Relaxed structures: BaTiP2S8

One point defect at a time was put into BaTiP2S8: P vacancy; Cu interstitial. The perfect cell has 36 atoms. Its lattice was held, and the atoms relaxed.

A neutral P vacancy in BaTiP2S8 (P-3), 36-atom cell, spin-polarized, relaxed in r2SCAN:
{"group": "R3", "cell": {"a": 10.332, "c": 25.936}, "sites": [["Ba", "9b", 0.0234, 0.69, 0.9966], ["P", "3a", 0, 0, 0.0847], ["P", "3a", 0, 0, 0.4194], ["P", "9b", 0.0005, 0.3257, 0.5766], ["S", "3a", 0, 0, 0.0073], ["S", "3a", 0, 0, 0.342], ["S", "3a", 0, 0, 0.7553], ["S", "9b", 0.0231, 0.3554, 0.3206], ["S", "9b", 0.1031, 0.8804, 0.5542], ["S", "9b", 0.1065, 0.5486, 0.5552], ["S", "9b", 0.1078, 0.5546, 0.8867], ["S", "9b", 0.2149, 0.775, 0.4428], ["S", "9b", 0.2186, 0.7742, 0.7731], ["S", "9b", 0.2211, 0.4445, 0.1088], ["Ti", "9b", 0.0018, 0.667, 0.8308]]}

A neutral P vacancy in BaTiP2S8 (P-3), 36-atom cell, spin-polarized, relaxed in PBEsol:
{"group": "R3", "cell": {"a": 10.19, "c": 25.301}, "sites": [["Ba", "9b", 0.0002, 0.6443, 0.6631], ["P", "3a", 0, 0, 0.0833], ["P", "3a", 0, 0, 0.4186], ["P", "9b", 0.0009, 0.3265, 0.5771], ["S", "3a", 0, 0, 0.0039], ["S", "3a", 0, 0, 0.3391], ["S", "3a", 0, 0, 0.7557], ["S", "9b", 0.0203, 0.3529, 0.3233], ["S", "9b", 0.0984, 0.88, 0.5554], ["S", "9b", 0.1082, 0.2223, 0.8875], ["S", "9b", 0.1087, 0.8879, 0.2202], ["S", "9b", 0.2129, 0.4411, 0.109], ["S", "9b", 0.2165, 0.4341, 0.4435], ["S", "9b", 0.2201, 0.7792, 0.7727], ["Ti", "9b", 0.0008, 0.6653, 0.83]]}

A neutral Cu interstitial in BaTiP2S8 (P-3), 36-atom cell, spin-polarized, relaxed in r2SCAN:
{"group": "R3", "cell": {"a": 10.332, "c": 25.936}, "sites": [["Ba", "9b", 0.0033, 0.3351, 0.6682], ["Cu", "3a", 0, 0, 0.4261], ["P", "3a", 0, 0, 0.2484], ["P", "3a", 0, 0, 0.5787], ["P", "3a", 0, 0, 0.9158], ["P", "9b", 0.0018, 0.6741, 0.755], ["S", "3a", 0, 0, 0.3261], ["S", "3a", 0, 0, 0.6552], ["S", "3a", 0, 0, 0.9926], ["S", "9b", 0.0001, 0.6701, 0.6783], ["S", "9b", 0.1052, 0.8845, 0.8916], ["S", "9b", 0.1073, 0.2224, 0.2262], ["S", "9b", 0.1102, 0.5558, 0.2218], ["S", "9b", 0.2103, 0.4282, 0.1112], ["S", "9b", 0.2133, 0.4406, 0.4434], ["S", "9b", 0.2189, 0.4388, 0.78], ["Ti", "9b", 0.0019, 0.328, 0.8388]]}

A neutral Cu interstitial in BaTiP2S8 (P-3), 36-atom cell, spin-polarized, relaxed in PBEsol:
{"group": "R3", "cell": {"a": 10.19, "c": 25.301}, "sites": [["Ba", "9b", 0.0028, 0.3341, 0.6685], ["Cu", "3a", 0, 0, 0.4213], ["P", "3a", 0, 0, 0.2477], ["P", "3a", 0, 0, 0.5798], ["P", "3a", 0, 0, 0.9173], ["P", "9b", 0.0022, 0.6742, 0.7545], ["S", "3a", 0, 0, 0.3275], ["S", "3a", 0, 0, 0.6585], ["S", "3a", 0, 0, 0.9961], ["S", "9b", 0.0027, 0.6678, 0.3422], ["S", "9b", 0.1027, 0.8782, 0.8923], ["S", "9b", 0.1066, 0.5593, 0.2222], ["S", "9b", 0.1069, 0.5548, 0.8919], ["S", "9b", 0.209, 0.4296, 0.1119], ["S", "9b", 0.2136, 0.4448, 0.4432], ["S", "9b", 0.2181, 0.4426, 0.7795], ["Ti", "9b", 0.0021, 0.3274, 0.8399]]}
